Crystal record: Ba3FeNb2O9 (C2/m)

The starting structure is that of Ba3CdNb2O9 (P-3m1), with Cd replaced by Fe.

Method
VASP relaxed the atoms and the lattice in PBE+U, with PBE PAW potentials (O, Fe_pv, Nb_pv, Ba_sv_GW), a 520 eV cutoff, Gaussian smearing of 0.05 eV, U = 5.3 eV on Fe d and 5×5×3 k-points along the computed cell's own vectors. r2SCAN was run once at that geometry, with no U, from the same starting spins. The spins are collinear and spin–orbit coupling is left out, so no moment has an orbital part. An atom's moment is the part within a sphere round it, so the atoms' moments needn't add up to the cell's. In a test, such moments on V to Ni lay typically 0.2 to 0.4 μB from measured ordered moments.

Computing times, on virtual CPUs of a shared server
Method | k-points | Work | Runs | Total CPU time
PBE+U (VASP) | 5×5×3 | 1 cell of 15 atoms, relaxed | 12 | 6.9 h
r2SCAN (VASP) | 5×5×3 | 1 cell of 15 atoms, fixed geometry | 1 | 69 min
A total includes any relaxation, mostly from another method's geometry, and further runs for band edges, spin states, other properties or references, whose cells and meshes can differ.

The PBE+U formation energy is against the pure elements, each relaxed by the same method but with no U on Fe. It includes the fitted corrections of Wang et al. (2021) that the Materials Project uses: −0.687 eV for each O and −2.256 eV for each Fe. In a test on known compounds, such values lay typically 0.05 eV per atom from measured enthalpies, and over 0.18 in one case of ten. It doesn't show whether the crystal is stable against other compounds.

Results
Property | Method and value
Net spin moment of the 15-atom cell | PBE+U gives 4.00 μB, r2SCAN gives 4.00 μB
Formation energy | PBE+U gives −3.091 eV/atom
Volume | PBE+U gives 14.34 Å³ per atom

In PBE+U the state given has parallel spins, and a gap at the computed k-points. Its spins started with sizes of 5 μB on Fe and 0.6 μB on Nb. The crystal was relaxed from a start with parallel spins. No other order was tried, so the true one is left open. While the symmetry was kept, the lowest of these states had partly filled d levels and no gap. So it was relaxed again with no symmetry, which lets the d orbitals fill otherwise. That lowered it by 49 meV per atom, and gave the structure and values here. The orders weren't compared again. Any distortions of under 0.02 Å were then averaged out. The crystal started in the space group P-3m1 and ended in C2/m. That change may belong to this one state at 0 K, and need not be seen in a sample.

Structure
The crystal is monoclinic, C2/m (No. 12), with a = 10.106 Å, b = 5.896 Å, c = 7.222 Å, β = 90.9°. These and the sites are of the conventional cell, and the computed one has 15 atoms.

Element | Site | Position | Spin moment in PBE+U (μB) | Spin moment in r2SCAN (μB)
O | 4i | 0.3330, 0, 0.3236 | 0.02 | 0.05
O | 8j | 0.0892, 0.2402, 0.3234 | 0.02 | 0.04
O | 4e | 1/4, 1/4, 0 | 0.00 | 0.01
O | 2a | 0, 0, 0 | 0.00 | 0.01
Fe | 2d | 0, 1/2, 1/2 | 3.75 | 3.70
Nb | 4i | 0.1677, 0, 0.1766 | 0.03 | −0.01
Ba | 2b | 0, 1/2, 0 | 0.00 | 0.00
Ba | 4i | 0.1664, 0, 0.6664 | 0.00 | 0.00